Relaxed structures: GaAs

In GaAs, every Ga atom was replaced by B or Al. Each began in the structure of GaAs, and the atoms and the lattice relaxed within its symmetry.

GaAs (F-43m), relaxed in PBEsol (GPAW):
{"group": "F-43m", "cell": {"a": 5.69}, "sites": [["As", "4c", 0.25, 0.25, 0.25], ["Ga", "4a", 0, 0, 0]]}

AlAs (F-43m), held on the lattice of GaAs, relaxed in PBEsol (GPAW):
{"group": "F-43m", "cell": {"a": 5.69}, "sites": [["Al", "4a", 0, 0, 0], ["As", "4c", 0.25, 0.25, 0.25]]}

AlAs (F-43m), held on the lattice of GaAs, relaxed in LDA (Quantum ESPRESSO):
{"group": "F-43m", "cell": {"a": 5.612}, "sites": [["Al", "4a", 0, 0, 0], ["As", "4c", 0.25, 0.25, 0.25]]}

AlAs (F-43m), held on the lattice of GaAs, relaxed in r2SCAN (VASP):
{"group": "F-43m", "cell": {"a": 5.668}, "sites": [["Al", "4a", 0, 0, 0], ["As", "4c", 0.25, 0.25, 0.25]]}
